Computed properties of La7YSe12 (C2)

La7YSe12 was built from Sc2Se3 (Fddd) by replacing Sc by La, then replacing 12.5% of the La by Y in an ordered pattern.

Structure relaxed by HSE06 in our DFT code. Relaxed separately: r2SCAN (our DFT code) and the machine-learned potential PET-OMAD-S.

Computing times, on virtual CPUs of a shared AMD EPYC server
Method | k-points | One run
HSE06 (our DFT code) | 2×2×2 | 96 s on 2 CPUs
r2SCAN (our DFT code) | 3×3×3 | 2.2 min on 2 CPUs
DSH (VASP) | 2×2×2 | not given
PET-OMAD-S | n/a | under 1 s on 1 CPU
One run is the wall time to compute the 20-atom cell from scratch, at fixed geometry with those k-points, plus any analysis of its bands, orbitals and charges, which differs between methods. One run of DSH (VASP) leaves out the run for its permittivity. Semilocal runs correct the energies, forces and stresses of HSE06 (our DFT code) for a coarse k-mesh, and a single run's time leaves them out.

The HSE06 k-mesh is coarse, which can put its gap about 0.05 eV off.

The crystal is monoclinic (C2). Its primitive cell in extended XYZ format, in Å:
20
Lattice="4.3842 6.0571 0 -4.4472 6.1028 0 4.4157 -0.0229 12.8283" pbc="T T T"
Y 2.161 9.108 4.253
La -0.032 6.08 2.208
La 2.161 9.108 8.594
La 4.384 6.057 10.633
La 2.192 3.029 0.22
La 4.384 6.057 6.198
La 2.192 3.029 12.734
La -0.032 6.08 6.526
Se 4.15 9.103 6.326
Se -2.064 6.093 0.007
Se 0.171 9.114 6.326
Se 2.001 6.067 0.007
Se 6.439 5.976 8.394
Se 4.565 3.088 10.849
Se 2.329 6.138 8.394
Se 4.204 9.026 10.849
Se 2.043 6.259 4.358
Se 0.138 9.062 2.111
Se -2.106 5.901 4.358
Se -0.201 3.098 2.111

At 0 K, HSE06 finds no imaginary vibration at the zone centre.

Band gap (eV): HSE06 gives 2.59, r2SCAN gives 2.24
Formation energy (eV/atom): HSE06 gives −2.220, r2SCAN gives −2.263, PET-OMAD-S gives −1.821
Volume per atom (Å³): HSE06 gives 34.44, r2SCAN gives 34.55, PET-OMAD-S gives 33.71
Bulk modulus (GPa): PET-OMAD-S gives 33
Harmonic-mean electron mass (m_e): r2SCAN gives 0.632
Shear modulus (GPa): PET-OMAD-S gives 12

In HSE06 the gap is indirect.